Computed properties of HfNbSeSTe2 (P3m1)

HfNbSeSTe2 was modelled from HfTaS2Te2 (P3m1; itself made from HfS2 by substitution) by replacing Ta by Nb, then making a 1 + 1 superlattice of S and Se (0001) planes.

r2SCAN+rVV10: meta-GGA DFT (our DFT code), gave the structure
HSE06: hybrid DFT (our DFT code), at the r2SCAN+rVV10 geometry
rVV10: plane-wave DFT (our DFT code), relaxed for itself
LDA: plane-wave DFT (VASP), relaxed for itself

Computing times, on virtual CPUs of a shared AMD EPYC server
Method | k-points | One run
r2SCAN+rVV10 (our DFT code) | 12×12×3 | 66 s on 1 CPU
r2SCAN+rVV10 (VASP) | 12×12×3 | not given
rVV10 (our DFT code) | 12×12×3 | 45 s on 1 CPU
LDA (VASP) | 12×12×3 | not given
rMGGAC (VASP) | 12×12×3 | not given
LAK (VASP) | 12×12×3 | not given
HSE06 (our DFT code) | 11×11×3 | 1.7 min on 8 CPUs
PBEsol+DMFT (w2dynamics) | 10×10×4 | not given
One run is the wall time to compute the 6-atom cell from scratch, at fixed geometry with those k-points, plus any analysis of its bands, orbitals and charges, which differs between methods. DMFT's k-points and times are for primitive cells, which can have fewer atoms, and one run covers its bands and all the iterations of its loop.

The formation energy's elemental references include the S8 molecule. HSE06 tends to make a metal's bands too wide and its moments too large, so a GGA is often nearer to measurement. The density of states is a broadened average over interpolated bands, and can be 20% or more from the value at the Fermi level itself.

The crystal is trigonal (P3m1). Its primitive cell in POSCAR format:
HfNbSeSTe2
1.0
3.6839 0 0
-1.8419 3.1903 0
0 0 12.9602
Se S Te Hf Nb
1 1 2 1 1
Direct
0.3333 0.6667 0.3752
0.3333 0.6667 0.8792
0.6667 0.3333 0.1263
0.6667 0.3333 0.6424
0 0 0.4949
0 0 0.9821

Property | r2SCAN+rVV10 | HSE06 | rVV10 | LDA
Formation energy (eV/atom) | −1.016 | n/a | −0.837 | −0.898
Volume per atom (Å³) | 25.39 | n/a | 25.97 | 23.21
Bulk modulus (GPa) | 33 | n/a | 34 | n/a
Density of states within 0.4 eV of E_F (states/eV per atom) | 0.47 | 0.41 | 0.52 | 0.50
Shear modulus (GPa) | 23 | n/a | 21 | n/a

It has no band gap in r2SCAN+rVV10. It has none in HSE06 either. Dynamical mean-field theory (PBEsol+DMFT in w2dynamics; U = 3 eV and J = 0.48 eV on Nb d; a static U of 3 eV on S p and 3 eV on Se p and 2 eV on Te p) describes the paramagnet at 600 K. Such results depend on U and J, and some true Mott insulators stay metals. The paramagnet is a Fermi liquid. It has a mass enhancement of 1.2 and no large unscreened d moment.

At 0 K, rVV10 finds no imaginary vibration at the zone centre.